Monoclinic K6V2O7 from first principles

The starting structure is that of Rb6Ti2O7 (P21/c), with Ti replaced by V, and Rb replaced by K.

Method
VASP relaxed the atoms and the lattice in PBE+U, with PBE PAW potentials (O, K_sv, V_pv), a 520 eV cutoff, Gaussian smearing of 0.05 eV, U = 3.25 eV on V d and 4×3×3 k-points along the computed cell's own vectors. r2SCAN was run once at that geometry, with no U, from the same starting spins. The spins are collinear and spin–orbit coupling is left out, so no moment has an orbital part. An atom's moment is the part within a sphere round it, so the atoms' moments needn't add up to the cell's. In a test, such moments on V to Ni lay typically 0.2 to 0.4 μB from measured ordered moments. In a test, a search of spin orders like the one below ended with antiparallel spins for three in four known antiferromagnets, and with parallel ones for seven in eight ferromagnets.

Computing times, on virtual CPUs of a shared server
Method | k-points | Work | Runs | Total CPU time
PBE+U (VASP) | 4×3×3 | 1 cell of 30 atoms, relaxed | 12 | 15 h
r2SCAN (VASP) | 4×3×3 | 1 cell of 30 atoms, fixed geometry | 1 | 2.1 h
A total includes any relaxation, mostly from another method's geometry, and further runs for band edges, spin states, other properties or references, whose cells and meshes can differ.

The PBE+U formation energy is against the pure elements, each relaxed by the same method but with no U on V. It includes the fitted corrections of Wang et al. (2021) that the Materials Project uses: −0.687 eV for each O and −1.700 eV for each V. In a test on known compounds, such values lay typically 0.05 eV per atom from measured enthalpies, and over 0.18 in one case of ten. It doesn't show whether the crystal is stable against other compounds.

Structure
The crystal is monoclinic (P21/c). Its 30-atom cell in JSON:
{"lattice_angstrom": [[6.6591, 0.0, 0.0067], [0.0, 9.2092, 0.0], [-6.3042, 0.0, 9.5442]], "species": ["O", "O", "O", "O", "O", "O", "O", "O", "O", "O", "O", "O", "O", "O", "K", "K", "K", "K", "K", "K", "K", "K", "K", "K", "K", "K", "V", "V", "V", "V"], "fractional": [[0.5, 0.0, 0.5], [0.7636, 0.1029, 0.8113], [0.4939, 0.2971, 0.5731], [0.9695, 0.3474, 0.1426], [0.0305, 0.8474, 0.3574], [0.5061, 0.7971, 0.9269], [0.2364, 0.6029, 0.6887], [0.5, 0.5, 0.0], [0.7636, 0.3971, 0.3113], [0.4939, 0.2029, 0.0731], [0.9695, 0.1526, 0.6426], [0.0305, 0.6526, 0.8574], [0.5061, 0.7029, 0.4269], [0.2364, 0.8971, 0.1887], [0.5909, 0.7964, 0.7188], [0.9382, 0.651, 0.0622], [0.2039, 0.5249, 0.4497], [0.7961, 0.0249, 0.0503], [0.4091, 0.2964, 0.7812], [0.0618, 0.151, 0.4378], [0.9382, 0.849, 0.5622], [0.5909, 0.7036, 0.2188], [0.2039, 0.9751, 0.9497], [0.7961, 0.4751, 0.5503], [0.0618, 0.349, 0.9378], [0.4091, 0.2036, 0.2812], [0.3064, 0.8578, 0.3631], [0.6936, 0.3578, 0.1369], [0.3064, 0.6422, 0.8631], [0.6936, 0.1422, 0.6369]]}

Spin moments in μB, in the same order of atoms:
PBE+U: 0.00 0.00 0.01 0.02 −0.02 −0.01 0.00 0.00 0.00 0.01 0.02 −0.02 −0.01 0.00 0.00 0.00 0.00 0.00 0.00 0.00 0.00 0.00 0.00 0.00 0.00 0.00 0.94 −0.94 0.94 −0.94
r2SCAN: 0.00 −0.01 0.00 0.02 −0.02 0.00 0.01 0.00 −0.01 0.00 0.02 −0.02 0.00 0.01 0.00 0.00 0.00 0.00 0.00 0.00 0.00 0.00 0.00 0.00 0.00 0.00 0.86 −0.86 0.86 −0.86

Results
Property | Method and value
Net spin moment of the 30-atom cell | PBE+U gives 0.00 μB, r2SCAN gives 0.00 μB
Formation energy | PBE+U gives −2.121 eV/atom
Volume | PBE+U gives 19.52 Å³ per atom

In PBE+U the state given has antiparallel spins that cancel, and a gap at the computed k-points. Its spins started with sizes of 3 μB on V. The crystal was first relaxed from a start with parallel spins, and two other patterns of signs were then tried at that geometry. The lower lay 122 meV per atom of V below the first state, so it was relaxed in its turn and is the one given. The first had parallel spins, with a net moment of 4.00 μB for this cell. An order that wasn't tried may lie lower. The relaxation kept the symmetry of the atoms and their starting spins. Any distortions of under 0.02 Å were then averaged out.